Relaxed structures: W2S3Te

In W2S3Te, a fraction x of the S atoms was replaced by Se. Every composition used one cell of 12 atoms with 6 of these sites, and the atoms and the lattice relaxed.

W2S3Te (P1), relaxed in r2SCAN+D3(BJ):
12
Lattice="-0.7573 -3.2578 5.5558 0.7567 -3.2578 -5.5559 6.6131 1.6295 0.0282" pbc="T T T"
S 5.488 -1.628 -3.881
S 1.94 -3.258 -3.51
S 5.188 -3.257 -1.12
S 5.189 0.001 -1.12
Te 1.958 -4.887 -0.68
Te 1.958 -1.629 -0.68
W 6.521 -4.886 0.051
W 6.521 -1.628 0.051
S 4.731 -1.628 1.674
S 1.183 -3.258 2.046
W 6.159 -3.257 2.759
W 6.16 0.001 2.759

W2S3Te (started in P1), relaxed in rVV10 (doubtful: it relaxed to a cell whose proportions differ from the given one's by over 8%):
{"group": "Cm", "cell": {"a": 13.3, "b": 3.31, "c": 5.691, "beta": 97.62}, "sites": [["S", "2a", 0.1206, 0.5, 0.2062], ["S", "2a", 0.1267, 0, 0.7027], ["S", "2a", 0.3886, 0.5, 0.6324], ["Te", "2a", 0.3572, 0, 0.1229], ["W", "2a", 0.0063, 0.5, 0.5087], ["W", "2a", 0.0069, 0, 0.9957]]}

W2S3Te (P1), relaxed in HSE06+D3(BJ):
12
Lattice="-0.7512 -3.205 5.4623 0.7497 -3.205 -5.4625 6.3288 1.604 -0.0032" pbc="T T T"
S 5.202 -1.601 -3.847
S 1.945 -3.205 -3.446
S 4.899 -3.203 -1.143
S 4.9 0.002 -1.143
Te 1.947 -4.808 -0.662
Te 1.947 -1.603 -0.661
W 6.235 -4.806 0.017
W 6.236 -1.601 0.017
S 4.451 -1.601 1.615
S 1.194 -3.205 2.017
W 5.881 -3.203 2.683
W 5.882 0.002 2.683

W2SeS2Te (P1), relaxed in rVV10 (doubtful: it relaxed to a cell whose proportions differ from the given one's by over 8%):
12
Lattice="-0.8541 -3.3436 5.7083 0.864 -3.3408 -5.7053 6.737 1.6611 -0.0753" pbc="T T T"
W 7.496 -1.698 -5.74
S 5.666 -1.681 -4.108
S 2.026 -3.335 -3.587
Se 5.157 -3.357 -1.304
S 5.318 -0.011 -1.272
Te 1.959 -5.017 -0.677
Te 1.994 -1.661 -0.672
W 6.647 -1.663 -0.056
S 4.853 -1.686 1.605
Se 1.344 -3.344 2.148
W 6.241 -3.372 2.738
W 6.24 0.009 2.711

W2SeS2Te (P1), relaxed in HSE06+D3(BJ):
12
Lattice="-0.818 -3.2332 5.5242 0.8234 -3.2311 -5.5222 6.3976 1.6106 -0.0783" pbc="T T T"
W 7.118 -1.635 -5.567
S 5.328 -1.622 -3.977
S 1.988 -3.225 -3.473
Se 4.842 -3.24 -1.274
S 4.987 -0.006 -1.24
Te 1.918 -4.856 -0.653
Te 1.944 -1.605 -0.648
W 6.309 -1.608 -0.062
S 4.545 -1.624 1.548
Se 1.331 -3.236 2.078
W 5.921 -3.253 2.646
W 5.924 0.01 2.624

W4Se3S3Te2 (P1), relaxed in rVV10 (doubtful: it relaxed to a cell whose proportions differ from the given one's by over 8%):
12
Lattice="-0.8487 -3.3608 5.7487 0.8563 -3.3603 -5.7474 6.7323 1.6726 -0.0675" pbc="T T T"
W 7.471 -1.709 -5.795
S 5.68 -1.688 -4.123
Se 2.171 -3.355 -3.598
Se 5.139 -3.369 -1.298
S 5.296 -0.011 -1.271
Te 1.931 -5.045 -0.69
Te 1.97 -1.672 -0.686
W 6.626 -1.667 -0.048
S 4.832 -1.692 1.623
Se 1.324 -3.363 2.154
W 6.22 -0.008 2.744
W 6.221 -3.368 2.771

W4Se3S3Te2 (P1), relaxed in HSE06+D3(BJ):
12
Lattice="-0.8119 -3.2477 5.5584 0.815 -3.2473 -5.5578 6.3936 1.6205 -0.0696" pbc="T T T"
S 5.335 -1.626 -3.99
Se 2.12 -3.243 -3.481
Se 4.826 -3.25 -1.265
S 4.968 -0.006 -1.237
Te 1.893 -4.879 -0.665
Te 1.923 -1.614 -0.662
W 6.281 -4.892 -0.052
W 6.291 -1.61 -0.053
S 4.527 -1.629 1.565
Se 1.313 -3.25 2.083
W 5.903 -3.251 2.676
W 5.907 -0.003 2.654

W4Se5STe2 (P1), relaxed in HSE06+D3(BJ):
12
Lattice="-0.8183 -3.2776 5.6124 0.8187 -3.2778 -5.6124 6.4696 1.6384 -0.0648" pbc="T T T"
Se 5.299 -1.636 -4.035
Se 2.12 -3.281 -3.513
Se 4.932 -3.278 -1.261
Se 4.935 -0.001 -1.26
Te 1.912 -4.915 -0.682
Te 1.921 -1.64 -0.665
W 6.389 -4.916 -0.051
W 6.387 -1.64 -0.031
S 4.632 -1.643 1.592
Se 1.337 -3.274 2.1
W 6.01 -3.259 2.701
W 6.002 -0.02 2.695

W2Se3Te (Cm), relaxed in r2SCAN+D3(BJ):
{"group": "Cm", "cell": {"a": 13.602, "b": 3.358, "c": 5.807, "beta": 97.96}, "sites": [["Se", "2a", 0.1237, 0.5, 0.2087], ["Se", "2a", 0.1275, 0, 0.7058], ["Se", "2a", 0.3816, 0.5, 0.6283], ["Te", "2a", 0.3652, 0, 0.1233], ["W", "2a", 0.0038, 0.5, 0.5062], ["W", "2a", 0.0044, 0, 0.9965]]}

W2Se3Te (Cm), relaxed in HSE06+D3(BJ):
{"group": "Cm", "cell": {"a": 12.987, "b": 3.295, "c": 5.696, "beta": 98.26}, "sites": [["Se", "2a", 0.13, 0.5, 0.2119], ["Se", "2a", 0.1337, 0, 0.7074], ["Se", "2a", 0.375, 0.5, 0.626], ["Te", "2a", 0.359, 0, 0.1206], ["W", "2a", 0.0037, 0.5, 0.5062], ["W", "2a", 0.0047, 0, 0.9966]]}
